Relaxed structures: BaSr2Ti3O9

The amount of N in BaSr2Ti3O9 was varied, by putting it in place of one O atom (site 4 of 4) in cells of 30 and 15 atoms. In each cell the atoms and the lattice relaxed.

N substituting for O (site 4 of 4) in BaSr2Ti3O9 (P4/mmm), 11.1% N, spin-polarized, relaxed in r2SCAN (VASP) (doubtful: the cell's symmetry or starting geometry may have kept it from a lower structure):
{"group": "P4/mmm", "cell": {"a": 3.943, "c": 11.962}, "sites": [["Ba", "1b", 0, 0, 0.5], ["N", "1d", 0.5, 0.5, 0.5], ["O", "2f", 0, 0.5, 0], ["O", "2h", 0.5, 0.5, 0.1627], ["O", "4i", 0, 0.5, 0.3255], ["Sr", "2g", 0, 0, 0.1626], ["Ti", "1c", 0.5, 0.5, 0], ["Ti", "2h", 0.5, 0.5, 0.3265]]}

N substituting for O (site 4 of 4) in BaSr2Ti3O9 (P4/mmm), 11.1% N, spin-polarized, relaxed in PBEsol (GPAW) (doubtful: the cell's symmetry or starting geometry may have kept it from a lower structure):
{"group": "P4/mmm", "cell": {"a": 3.93, "c": 11.903}, "sites": [["Ba", "1b", 0, 0, 0.5], ["N", "1d", 0.5, 0.5, 0.5], ["O", "2f", 0, 0.5, 0], ["O", "2h", 0.5, 0.5, 0.163], ["O", "4i", 0, 0.5, 0.3258], ["Sr", "2g", 0, 0, 0.1628], ["Ti", "1c", 0.5, 0.5, 0], ["Ti", "2h", 0.5, 0.5, 0.3275]]}
